Relaxed structures: AlAsO4

A uniaxial stress strained AlAsO4 along [001]. Positive strain is tensile. The atoms and the rest of the lattice relaxed, so that the only stress is the imposed one.

AlAsO4 (I-4), -1% uniaxial strain along [001], relaxed in PBEsol (VASP):
{"group": "I-4", "cell": {"a": 5.142, "c": 7.489}, "sites": [["Al", "2a", 0, 0, 0], ["As", "2c", 0, 0.5, 0.25], ["O", "8g", 0.1304, 0.7419, 0.1248]]}

AlAsO4 (I-4), -2% uniaxial strain along [001], relaxed in PBEsol (VASP):
{"group": "I-4", "cell": {"a": 5.161, "c": 7.413}, "sites": [["Al", "2a", 0, 0, 0], ["As", "2c", 0, 0.5, 0.25], ["O", "8g", 0.1307, 0.7415, 0.1243]]}

AlAsO4 (I-4), -3% uniaxial strain along [001], relaxed in PBEsol (VASP):
{"group": "I-4", "cell": {"a": 5.179, "c": 7.338}, "sites": [["Al", "2a", 0, 0, 0], ["As", "2c", 0, 0.5, 0.25], ["O", "8g", 0.1311, 0.7411, 0.1238]]}

AlAsO4 (I-4), -3% uniaxial strain along [001], other dimensions held, relaxed in PBEsol (VASP):
{"group": "I-4", "cell": {"a": 5.122, "c": 7.338}, "sites": [["Al", "2a", 0, 0, 0], ["As", "2c", 0, 0.5, 0.25], ["O", "8g", 0.1375, 0.7411, 0.1239]]}
